Relaxed structures: BeO

Hydrostatic pressure was applied to BeO. The atoms and the lattice relaxed at each pressure.

BeO (P63/m), relaxed in r2SCAN (VASP):
{"group": "P6_3/m", "cell": {"a": 6.398, "c": 2.748}, "sites": [["Be", "6h", 0.0668, 0.404, 0.25], ["O", "6h", 0.0905, 0.6869, 0.25]]}

BeO (P63/m), relaxed in PBEsol (VASP):
{"group": "P6_3/m", "cell": {"a": 6.407, "c": 2.753}, "sites": [["Be", "6h", 0.0673, 0.4058, 0.25], ["O", "6h", 0.0905, 0.6863, 0.25]]}

BeO (P63/m), relaxed in SG4 (VASP):
{"group": "P6_3/m", "cell": {"a": 6.398, "c": 2.747}, "sites": [["Be", "6h", 0.0673, 0.4064, 0.25], ["O", "6h", 0.0908, 0.6864, 0.25]]}

BeO (P63/m), at 1.5 GPa, relaxed in r2SCAN (VASP):
{"group": "P6_3/m", "cell": {"a": 6.378, "c": 2.742}, "sites": [["Be", "6h", 0.0666, 0.4038, 0.25], ["O", "6h", 0.0906, 0.6871, 0.25]]}

BeO (P63/m), at 1.5 GPa, relaxed in PBEsol (VASP):
{"group": "P6_3/m", "cell": {"a": 6.387, "c": 2.747}, "sites": [["Be", "6h", 0.067, 0.4056, 0.25], ["O", "6h", 0.0906, 0.6865, 0.25]]}

BeO (P63/m), at 1.5 GPa, relaxed in SG4 (VASP):
{"group": "P6_3/m", "cell": {"a": 6.378, "c": 2.741}, "sites": [["Be", "6h", 0.0671, 0.4062, 0.25], ["O", "6h", 0.0908, 0.6867, 0.25]]}

BeO (P63/m), at 3 GPa, relaxed in r2SCAN (VASP):
{"group": "P6_3/m", "cell": {"a": 6.359, "c": 2.736}, "sites": [["Be", "6h", 0.0664, 0.4037, 0.25], ["O", "6h", 0.0906, 0.6873, 0.25]]}

BeO (P63/m), at 3 GPa, relaxed in PBEsol (VASP):
{"group": "P6_3/m", "cell": {"a": 6.367, "c": 2.741}, "sites": [["Be", "6h", 0.0668, 0.4055, 0.25], ["O", "6h", 0.0906, 0.6867, 0.25]]}

BeO (P63/m), at 3 GPa, relaxed in SG4 (VASP):
{"group": "P6_3/m", "cell": {"a": 6.359, "c": 2.735}, "sites": [["Be", "6h", 0.0669, 0.406, 0.25], ["O", "6h", 0.0909, 0.6869, 0.25]]}

BeO (P63/m), at 4.5 GPa, relaxed in r2SCAN (VASP):
{"group": "P6_3/m", "cell": {"a": 6.341, "c": 2.731}, "sites": [["Be", "6h", 0.0661, 0.4036, 0.25], ["O", "6h", 0.0907, 0.6875, 0.25]]}

BeO (P63/m), at 4.5 GPa, relaxed in PBEsol (VASP):
{"group": "P6_3/m", "cell": {"a": 6.348, "c": 2.735}, "sites": [["Be", "6h", 0.0666, 0.4053, 0.25], ["O", "6h", 0.0907, 0.6869, 0.25]]}

BeO (P63/m), at 4.5 GPa, relaxed in SG4 (VASP):
{"group": "P6_3/m", "cell": {"a": 6.34, "c": 2.729}, "sites": [["Be", "6h", 0.0667, 0.4059, 0.25], ["O", "6h", 0.0909, 0.6871, 0.25]]}

BeO (P63/m), at 6 GPa, relaxed in r2SCAN (VASP):
{"group": "P6_3/m", "cell": {"a": 6.323, "c": 2.725}, "sites": [["Be", "6h", 0.0659, 0.4035, 0.25], ["O", "6h", 0.0908, 0.6877, 0.25]]}

BeO (P63/m), at 6 GPa, relaxed in PBEsol (VASP):
{"group": "P6_3/m", "cell": {"a": 6.33, "c": 2.73}, "sites": [["Be", "6h", 0.0664, 0.4052, 0.25], ["O", "6h", 0.0907, 0.6871, 0.25]]}

BeO (P63/m), at 6 GPa, relaxed in SG4 (VASP):
{"group": "P6_3/m", "cell": {"a": 6.322, "c": 2.724}, "sites": [["Be", "6h", 0.0664, 0.4057, 0.25], ["O", "6h", 0.091, 0.6873, 0.25]]}
